Crystal record: Y12Cr6In (R-3)

The starting structure is that of Y12Ni6Pb (Im-3), with Ni replaced by Cr, and Pb replaced by In.

Method
VASP relaxed the atoms and the lattice in PBE, with PBE PAW potentials (Cr_pv, Y_sv, In_d), a 520 eV cutoff, Gaussian smearing of 0.1 eV and 4×4×4 k-points along the computed cell's own vectors. The spins are collinear and spin–orbit coupling is left out, so no moment has an orbital part. An atom's moment is the part within a sphere round it, so the atoms' moments needn't add up to the cell's. In a test, such moments on V to Ni lay typically 0.2 to 0.4 μB from measured ordered moments. In a test, a search of spin orders like the one below ended with antiparallel spins for three in four known antiferromagnets, and with parallel ones for seven in eight ferromagnets.

Computing times, on virtual CPUs of a shared Intel Xeon server
Method | k-points | Work | Runs | Total CPU time
PBE (VASP) | 4×4×4 | 1 cell of 19 atoms, relaxed | 12 | 15 h
A total includes any relaxation, mostly from another method's geometry, and further runs for band edges, spin states, other properties or references, whose cells and meshes can differ.

The relaxed crystal lies within 0.1 Å of the higher symmetry Im-3. In a test of crystals so near a higher symmetry, about one in twenty had stopped over 1 meV per atom short of its minimum. The PBE formation energy is against the pure elements, each relaxed by the same method, and has no fitted corrections. In a test on known compounds, such values lay typically 0.05 eV per atom from measured enthalpies, and over 0.18 in one case of ten.

Structure
The crystal is trigonal (R-3). Its 19-atom cell in extended XYZ format, in Å:
19
Lattice="-5.0079 4.9979 4.9979 4.9979 -5.0079 4.9979 4.9979 4.9979 -5.0079" pbc="T T T"
Cr -0.016 4.975 3.932
Cr 4.975 3.932 -0.016
Cr 0.013 1.056 5.004
Cr 5.004 0.013 1.056
Cr 3.932 -0.016 4.975
Cr 1.056 5.004 0.013
Y 0.005 2.886 1.925
Y -2.104 3.041 5.017
Y 5.017 -2.104 3.041
Y 2.102 3.063 4.983
Y 2.886 1.925 0.005
Y 3.063 4.983 2.102
Y -0.029 7.092 1.947
Y 3.041 5.017 -2.104
Y 1.947 -0.029 7.092
Y 7.092 1.947 -0.029
Y 1.925 0.005 2.886
Y 4.983 2.102 3.063
In 0 0 0

Spin moments in μB, in the same order of atoms:
PBE: 2.55 2.55 −2.55 −2.55 2.55 −2.55 0.07 0.05 0.05 −0.07 0.07 −0.07 −0.05 0.05 −0.05 −0.05 0.07 −0.07 0.00

Results
Property | Method and value
Net spin moment of the 19-atom cell | PBE gives 0.00 μB
Formation energy | PBE gives 0.191 eV/atom
Volume | PBE gives 26.28 Å³ per atom

In PBE the state given has antiparallel spins that cancel, and no gap or one of under 0.1 eV. Its spins started with sizes of 3 μB on Cr. The crystal was first relaxed from a start with parallel spins, and two other patterns of signs were then tried at that geometry. The lower lay 11 meV per atom of Cr below the first state, so it was relaxed in its turn and is the one given. The first had no atom with a moment of 0.1 μB or more, with a net moment of 0.00 μB for this cell. An order that wasn't tried may lie lower. The relaxation kept the symmetry of the atoms and their starting spins. Any distortions of under 0.02 Å were then averaged out. The crystal started in the space group Im-3 and ended in R-3. That change may belong to this one state at 0 K, and need not be seen in a sample.

As the formation energy is positive, the crystal is unstable against its elements in this method.